Relaxed structures: GaAlNAs

The amount of Zn in GaAlNAs was varied, by putting it in place of one Al atom in cells of 36 and 16 atoms. In each cell the atoms and the lattice relaxed.

Zn substituting for Al in GaAlNAs (P3m1), 11.1% Zn, relaxed in PBEsol (VASP):
{"group": "R3m", "cell": {"a": 10.526, "c": 18.048}, "sites": [["Al", "3a", 0, 0, 0.0955], ["Al", "3a", 0, 0, 0.7602], ["Al", "18c", 0.0012, 0.3307, 0.0943], ["As", "3a", 0, 0, 0.2345], ["As", "3a", 0, 0, 0.5667], ["As", "3a", 0, 0, 0.8985], ["As", "18c", 0.0004, 0.3334, 0.2317], ["Ga", "9b", 0.221, 0.4419, 0.9636], ["Ga", "9b", 0.2222, 0.1111, 0.6298], ["Ga", "9b", 0.2222, 0.4443, 0.6288], ["N", "9b", 0.2122, 0.4243, 0.0703], ["N", "9b", 0.2217, 0.4433, 0.4053], ["N", "9b", 0.2217, 0.1109, 0.0714], ["Zn", "3a", 0, 0, 0.4311]]}

Zn substituting for Al in GaAlNAs (P3m1), 25% Zn, relaxed in PBEsol (VASP):
16
Lattice="-3.479 0.0022 -6.0914 3.479 0.0022 -6.0914 3.479 -6.0372 0.0022" pbc="T T T"
As 1.739 -5.021 -9.994
As 0.01 -2.005 -9.996
Ga 1.739 -3.029 -8.765
Ga -0.026 0.001 -8.758
N 1.739 -3.012 -6.808
N -0.104 -0.062 -6.831
Al 1.739 -5.077 -6.393
Zn 5.218 -5.027 -6.364
Al -0.041 -1.989 -6.409
Al 3.52 -1.989 -6.409
As 1.739 -5.037 -3.863
As -0.01 -2.007 -3.905
Ga 1.739 -3.002 -2.691
Ga 0.026 -0.001 -2.667
N 1.739 -2.895 -0.764
N 0.104 -0.064 -0.74
